Relaxed structures: Ni2B

Shear strain was applied to Ni2B between [001] and [100]. The strain is the decrease of the right angle between them, in hundredths of a radian. Only the atoms relaxed in the strained cells.

Ni2B (I4/mcm), +2.25% shear strain between [001] and [100], relaxed in r2SCAN (VASP):
{"group": "C2/c", "cell": {"a": 6.413, "b": 4.929, "c": 4.214, "beta": 129.78}, "sites": [["B", "4e", 0, 0.0011, 0.25], ["Ni", "8f", 0.169, 0.331, 0.6706]]}

Ni2B (I4/mcm), +2.25% shear strain between [001] and [100], relaxed in PBEsol (VASP):
{"group": "C2/c", "cell": {"a": 6.403, "b": 4.92, "c": 4.209, "beta": 129.8}, "sites": [["B", "4e", 0, 0.0011, 0.25], ["Ni", "8f", 0.1688, 0.3312, 0.6704]]}

Ni2B (I4/mcm), +4.5% shear strain between [001] and [100], relaxed in r2SCAN (VASP):
{"group": "C2/c", "cell": {"a": 6.341, "b": 4.929, "c": 4.215, "beta": 129.03}, "sites": [["B", "4e", 0, 0.0021, 0.25], ["Ni", "8f", 0.169, 0.331, 0.6721]]}

Ni2B (I4/mcm), +4.5% shear strain between [001] and [100], relaxed in PBEsol (VASP):
{"group": "C2/c", "cell": {"a": 6.331, "b": 4.92, "c": 4.21, "beta": 129.05}, "sites": [["B", "4e", 0, 0.0021, 0.25], ["Ni", "8f", 0.1689, 0.3312, 0.672]]}

Ni2B (I4/mcm), +6.75% shear strain between [001] and [100], relaxed in r2SCAN (VASP):
{"group": "C2/c", "cell": {"a": 6.269, "b": 4.929, "c": 4.216, "beta": 128.28}, "sites": [["B", "4e", 0, 0.0031, 0.25], ["Ni", "8f", 0.169, 0.331, 0.6736]]}

Ni2B (I4/mcm), +6.75% shear strain between [001] and [100], relaxed in PBEsol (VASP):
{"group": "C2/c", "cell": {"a": 6.259, "b": 4.92, "c": 4.211, "beta": 128.3}, "sites": [["B", "4e", 0, 0.0031, 0.25], ["Ni", "8f", 0.1689, 0.3312, 0.6735]]}
